Relaxed structures: Mg6Ir

In Mg6Ir, one Mg atom in 36 (next to 1 Ir and 8 Mg) was replaced by Mn or In. All runs used one cell of 42 atoms, in which the atoms and the lattice relaxed.

Mg6Ir (Cmcm), relaxed in r2SCAN (our DFT code):
{"group": "Cmcm", "cell": {"a": 8.383, "b": 7.383, "c": 9.138}, "sites": [["Ir", "4c", 0, 0.0324, 0.25], ["Mg", "8e", 0.1716, 0, 0], ["Mg", "8f", 0, 0.3334, 0.0863], ["Mg", "8g", 0.1849, 0.2868, 0.75]]}

Mg6Ir (Cmcm), relaxed in PBEsol (our DFT code):
{"group": "Cmcm", "cell": {"a": 8.342, "b": 7.351, "c": 9.175}, "sites": [["Ir", "4c", 0, 0.0341, 0.75], ["Mg", "8e", 0.1714, 0, 0], ["Mg", "8f", 0, 0.3355, 0.5874], ["Mg", "8g", 0.1854, 0.2858, 0.25]]}

Mg6Ir (Cmcm), relaxed in SG4 (VASP):
{"group": "Cmcm", "cell": {"a": 8.344, "b": 7.352, "c": 9.176}, "sites": [["Ir", "4c", 0, 0.0334, 0.75], ["Mg", "8e", 0.1715, 0, 0], ["Mg", "8f", 0, 0.3351, 0.5872], ["Mg", "8g", 0.1857, 0.2862, 0.25]]}

Mg6Ir (Cmcm), relaxed in HSE06 (our DFT code):
{"group": "Cmcm", "cell": {"a": 8.368, "b": 7.41, "c": 9.187}, "sites": [["Ir", "4c", 0, 0.0365, 0.25], ["Mg", "8e", 0.1703, 0, 0], ["Mg", "8f", 0, 0.3345, 0.0868], ["Mg", "8g", 0.1858, 0.2833, 0.75]]}

Mn substituting for Mg (next to 1 Ir and 8 Mg) in Mg6Ir (Cmcm), 1 in 36, spin-polarized, relaxed in r2SCAN (our DFT code):
42
Lattice="-8.3606 0 0 0 -0.0162 -9.1428 4.1803 -11.0256 -0.019" pbc="T T T"
Mg -1.433 -7.373 -9.144
Mg 1.433 -7.373 -9.144
Mg -6.896 -0.076 -9.122
Mg -1.465 -0.076 -9.122
Mg -4.18 -8.637 -8.418
Mg 0 -4.912 -8.358
Mn -4.18 -1.287 -8.376
Ir -4.18 -10.81 -6.865
Mg -1.532 -9.507 -6.885
Mg 1.532 -9.507 -6.885
Ir 0 -7.125 -6.863
Mg -5.731 -5.778 -6.863
Mg -2.63 -5.778 -6.863
Ir -4.18 -3.397 -6.884
Mg -6.798 -2.105 -6.872
Mg -1.562 -2.105 -6.872
Mg -4.18 -1.156 -5.457
Mg -4.18 -8.563 -5.421
Mg 0 -4.91 -5.353
Mg -2.746 -11.016 -4.574
Mg 2.746 -11.016 -4.574
Mg -1.434 -7.381 -4.583
Mg 1.434 -7.381 -4.583
Mg -5.61 -3.639 -4.572
Mg -2.751 -3.639 -4.572
Mg 0 -9.83 -3.753
Mg -4.18 -6.121 -3.811
Mg 0 -2.441 -3.793
Mg -2.628 -8.924 -2.279
Mg 2.628 -8.924 -2.279
Ir 0 -7.604 -2.286
Mg -1.55 -5.25 -2.297
Mg 1.55 -5.25 -2.297
Ir -4.18 -3.92 -2.294
Mg -5.707 -1.553 -2.268
Mg -2.654 -1.553 -2.268
Ir 0 -0.233 -2.268
Mg 0 -9.852 -0.757
Mg -4.18 -6.128 -0.799
Mg 0 -2.477 -0.826
Mg -5.615 -3.643 -0.021
Mg -2.746 -3.643 -0.021

Mn substituting for Mg (next to 1 Ir and 8 Mg) in Mg6Ir (Cmcm), 1 in 36, spin-polarized, relaxed in PBEsol (our DFT code):
42
Lattice="-8.3101 0 0 0 -0.0197 -9.1792 4.1551 -10.9568 -0.0234" pbc="T T T"
Mg -1.423 -7.329 -9.178
Mg 1.423 -7.329 -9.178
Mg -6.839 -0.118 -9.147
Mg -1.471 -0.118 -9.147
Mg -4.155 -8.605 -8.486
Mg 0 -4.862 -8.375
Mn -4.155 -1.292 -8.396
Ir -4.155 -10.739 -6.894
Mg -1.521 -9.46 -6.931
Mg 1.521 -9.46 -6.931
Ir 0 -7.07 -6.89
Mg -5.702 -5.728 -6.889
Mg -2.608 -5.728 -6.889
Ir -4.155 -3.355 -6.915
Mg -6.743 -2.08 -6.901
Mg -1.567 -2.08 -6.901
Mg -4.155 -8.478 -5.495
Mg -4.155 -1.101 -5.529
Mg 0 -4.873 -5.369
Mg -2.731 -10.929 -4.59
Mg 2.731 -10.929 -4.59
Mg -1.425 -7.355 -4.605
Mg 1.425 -7.355 -4.605
Mg -5.572 -3.6 -4.589
Mg -2.738 -3.6 -4.589
Mg -4.155 -6.097 -3.824
Mg 0 -2.426 -3.815
Mg 0 -9.801 -3.736
Mg -2.604 -8.879 -2.277
Mg 2.604 -8.879 -2.277
Ir 0 -7.574 -2.292
Mg -1.548 -5.228 -2.308
Mg 1.548 -5.228 -2.308
Ir -4.155 -3.908 -2.307
Mg -5.67 -1.542 -2.273
Mg -2.64 -1.542 -2.273
Ir 0 -0.24 -2.269
Mg 0 -2.495 -0.866
Mg -4.155 -6.097 -0.803
Mg 0 -9.826 -0.743
Mg -5.579 -3.596 -0.027
Mg -2.731 -3.596 -0.027

In substituting for Mg (next to 1 Ir and 8 Mg) in Mg6Ir (Cmcm), 1 in 36, relaxed in r2SCAN (our DFT code):
42
Lattice="-8.3836 0 0 0 -0.0116 -9.1663 4.1918 -11.0391 -0.0137" pbc="T T T"
Mg -1.437 -7.369 -9.164
Mg 1.437 -7.369 -9.164
Mg -6.946 -0.046 -9.15
Mg -1.438 -0.046 -9.15
Mg -4.192 -8.618 -8.401
Mg 0 -4.903 -8.366
In -4.192 -1.152 -8.416
Ir -4.192 -10.808 -6.873
Mg -1.555 -9.482 -6.879
Mg 1.555 -9.482 -6.879
Ir 0 -7.131 -6.876
Mg -5.741 -5.789 -6.879
Mg -2.643 -5.789 -6.879
Ir -4.192 -3.451 -6.883
Mg -6.836 -2.112 -6.872
Mg -1.548 -2.112 -6.872
Mg -4.192 -8.578 -5.404
Mg 0 -4.911 -5.38
Mg -4.192 -1.215 -5.395
Mg -2.755 -11.034 -4.588
Mg 2.755 -11.034 -4.588
Mg -1.437 -7.369 -4.586
Mg 1.437 -7.369 -4.586
Mg -5.624 -3.692 -4.6
Mg -2.76 -3.692 -4.6
Mg 0 -9.825 -3.794
Mg -4.192 -6.154 -3.786
Mg 0 -2.452 -3.813
Mg -2.638 -8.94 -2.285
Mg 2.638 -8.94 -2.285
Ir 0 -7.609 -2.292
Mg -1.555 -5.252 -2.298
Mg 1.555 -5.252 -2.298
Ir -4.192 -3.938 -2.314
Mg -5.748 -1.582 -2.306
Mg -2.635 -1.582 -2.306
Ir 0 -0.251 -2.283
Mg 0 -9.808 -0.799
Mg -4.192 -6.134 -0.789
Mg 0 -2.486 -0.835
Mg -5.627 -3.658 -0.017
Mg -2.756 -3.658 -0.017

In substituting for Mg (next to 1 Ir and 8 Mg) in Mg6Ir (Cmcm), 1 in 36, relaxed in PBEsol (our DFT code):
42
Lattice="-8.3441 0 0 0 -0.0102 -9.2066 4.172 -10.9831 -0.0121" pbc="T T T"
Mg -1.429 -7.329 -9.204
Mg 1.429 -7.329 -9.204
Mg -6.914 -0.046 -9.19
Mg -1.43 -0.046 -9.19
Mg -4.172 -8.558 -8.428
Mg 0 -4.861 -8.391
In -4.172 -1.134 -8.442
Ir -4.172 -10.74 -6.902
Mg -1.549 -9.432 -6.91
Mg 1.549 -9.432 -6.91
Ir 0 -7.08 -6.906
Mg -5.72 -5.751 -6.909
Mg -2.624 -5.751 -6.909
Ir -4.172 -3.419 -6.914
Mg -6.797 -2.09 -6.902
Mg -1.547 -2.09 -6.902
Mg -4.172 -8.518 -5.439
Mg 0 -4.87 -5.41
Mg -4.172 -1.187 -5.432
Mg -2.744 -10.978 -4.606
Mg 2.744 -10.978 -4.606
Mg -1.428 -7.334 -4.606
Mg 1.428 -7.334 -4.606
Mg -5.596 -3.669 -4.619
Mg -2.748 -3.669 -4.619
Mg 0 -9.793 -3.794
Mg -4.172 -6.137 -3.796
Mg 0 -2.456 -3.815
Mg -2.621 -8.903 -2.293
Mg 2.621 -8.903 -2.293
Ir 0 -7.581 -2.3
Mg -1.553 -5.232 -2.31
Mg 1.553 -5.232 -2.31
Ir -4.172 -3.928 -2.324
Mg -5.724 -1.579 -2.312
Mg -2.62 -1.579 -2.312
Ir 0 -0.26 -2.292
Mg 0 -9.772 -0.81
Mg -4.172 -6.119 -0.805
Mg 0 -2.489 -0.845
Mg -5.6 -3.639 -0.018
Mg -2.744 -3.639 -0.018

In substituting for Mg (next to 1 Ir and 8 Mg) in Mg6Ir (Cmcm), 1 in 36, relaxed in SG4 (VASP):
42
Lattice="-8.3437 0 0 0 -0.0101 -9.2058 4.1718 -10.9872 -0.0121" pbc="T T T"
Mg -1.43 -7.331 -9.203
Mg 1.43 -7.331 -9.203
Mg -6.913 -0.048 -9.189
Mg -1.431 -0.048 -9.189
Mg -4.172 -8.567 -8.432
Mg 0 -4.865 -8.39
In -4.172 -1.14 -8.441
Ir -4.172 -10.749 -6.901
Mg -1.55 -9.441 -6.911
Mg 1.55 -9.441 -6.911
Ir 0 -7.088 -6.905
Mg -5.721 -5.756 -6.908
Mg -2.623 -5.756 -6.908
Ir -4.172 -3.423 -6.913
Mg -6.795 -2.093 -6.9
Mg -1.549 -2.093 -6.9
Mg -4.172 -8.522 -5.442
Mg 0 -4.876 -5.406
Mg -4.172 -1.192 -5.426
Mg -2.743 -10.978 -4.605
Mg 2.743 -10.978 -4.605
Mg -1.429 -7.339 -4.606
Mg 1.429 -7.339 -4.606
Mg -5.596 -3.671 -4.619
Mg -2.747 -3.671 -4.619
Mg 0 -9.794 -3.793
Mg -4.172 -6.136 -3.796
Mg 0 -2.45 -3.821
Mg -2.62 -8.903 -2.292
Mg 2.62 -8.903 -2.292
Ir 0 -7.579 -2.3
Mg -1.554 -5.232 -2.309
Mg 1.554 -5.232 -2.309
Ir -4.172 -3.924 -2.323
Mg -5.725 -1.575 -2.311
Mg -2.619 -1.575 -2.311
Ir 0 -0.255 -2.292
Mg 0 -9.772 -0.806
Mg -4.172 -6.118 -0.802
Mg 0 -2.488 -0.847
Mg -5.601 -3.642 -0.018
Mg -2.743 -3.642 -0.018

In substituting for Mg (next to 1 Ir and 8 Mg) in Mg6Ir (Cmcm), 1 in 36, relaxed in HSE06 (our DFT code):
42
Lattice="-8.3655 0 0 0 -0.0101 -9.2222 4.1827 -11.0749 -0.0119" pbc="T T T"
Mg -1.424 -7.388 -9.216
Mg 1.424 -7.388 -9.216
Mg -6.942 -0.045 -9.205
Mg -1.424 -0.045 -9.205
In -4.183 -1.154 -8.48
Mg -4.183 -8.637 -8.444
Mg 0 -4.907 -8.407
Ir -4.183 -10.811 -6.911
Mg -1.554 -9.494 -6.92
Mg 1.554 -9.494 -6.92
Ir 0 -7.118 -6.916
Mg -5.736 -5.778 -6.916
Mg -2.629 -5.778 -6.916
Ir -4.183 -3.43 -6.924
Mg -6.811 -2.086 -6.916
Mg -1.555 -2.086 -6.916
Mg -4.183 -8.597 -5.441
Mg 0 -4.918 -5.411
Mg -4.183 -1.199 -5.446
Mg -2.759 -11.069 -4.612
Mg 2.759 -11.069 -4.612
Mg -1.422 -7.397 -4.614
Mg 1.422 -7.397 -4.614
Mg -5.6 -3.695 -4.627
Mg -2.765 -3.695 -4.627
Mg 0 -9.867 -3.803
Mg -4.183 -6.178 -3.813
Mg 0 -2.468 -3.825
Mg -2.625 -8.996 -2.295
Mg 2.625 -8.996 -2.295
Ir 0 -7.664 -2.303
Mg -1.561 -5.296 -2.316
Mg 1.561 -5.296 -2.316
Ir -4.183 -3.985 -2.329
Mg -5.741 -1.61 -2.311
Mg -2.624 -1.61 -2.311
Ir 0 -0.281 -2.297
Mg 0 -9.841 -0.802
Mg -4.183 -6.17 -0.808
Mg 0 -2.502 -0.843
Mg -5.605 -3.679 -0.017
Mg -2.76 -3.679 -0.017
